Relaxed structures: LiZnN

One point defect at a time was put into LiZnN: N vacancy; N interstitial. The perfect cell has 48 atoms. Its lattice was held, and the atoms relaxed.

A neutral N vacancy in LiZnN (F-43m), 48-atom cell, relaxed in PBE (VASP):
{"group": "I-43m", "cell": {"a": 9.852}, "sites": [["Li", "8c", 0.1318, 0.1318, 0.8682], ["Li", "24g", 0.1255, 0.1255, 0.3732], ["N", "6b", 0, 0, 0.5], ["N", "24g", 0.0003, 0.2492, 0.2492], ["Zn", "8c", 0.1241, 0.1241, 0.1241], ["Zn", "24g", 0.1231, 0.3757, 0.3757]]}

A neutral N interstitial in LiZnN (F-43m), 48-atom cell, spin-polarized, relaxed in PBE (VASP):
{"group": "Fmm2", "cell": {"a": 13.932, "b": 13.932, "c": 9.852}, "sites": [["Li", "8c", 0, 0.1261, 0.621], ["Li", "8c", 0, 0.13, 0.1351], ["Li", "8d", 0.1258, 0, 0.3884], ["Li", "8d", 0.1302, 0, 0.8749], ["Li", "16e", 0.1273, 0.2484, 0.3813], ["Li", "16e", 0.2486, 0.1265, 0.6301], ["N", "4a", 0, 0, 0.0707], ["N", "4a", 0, 0, 0.5052], ["N", "4a", 0, 0, 0.9311], ["N", "8b", 0.25, 0.25, 0.0056], ["N", "8c", 0, 0.2476, 0.0035], ["N", "8d", 0.2483, 0, 0.0073], ["N", "16e", 0.1272, 0.1276, 0.7494], ["N", "16e", 0.1273, 0.1273, 0.2615], ["Zn", "8c", 0, 0.1251, 0.3787], ["Zn", "8c", 0, 0.1347, 0.8619], ["Zn", "8d", 0.1247, 0, 0.6317], ["Zn", "8d", 0.1329, 0, 0.1463], ["Zn", "16e", 0.1265, 0.2488, 0.1298], ["Zn", "16e", 0.2491, 0.126, 0.8814]]}
